Relaxed structures: Cs2HgTe

In Cs2HgTe, every Te atom was replaced by S or Se. Each began in the structure of Cs2HgTe, and the atoms and the lattice relaxed within its symmetry.

Cs2HgTe (Fm-3m), relaxed in PBEsol (VASP):
{"group": "Fm-3m", "cell": {"a": 8.802}, "sites": [["Cs", "8c", 0.25, 0.25, 0.25], ["Hg", "4b", 0, 0, 0.5], ["Te", "4a", 0, 0, 0]]}

Cs2HgSe (Fm-3m), held on the lattice of Cs2HgTe, relaxed in PBEsol (VASP):
{"group": "Fm-3m", "cell": {"a": 8.802}, "sites": [["Cs", "8c", 0.25, 0.25, 0.25], ["Hg", "4b", 0, 0, 0.5], ["Se", "4a", 0, 0, 0]]}
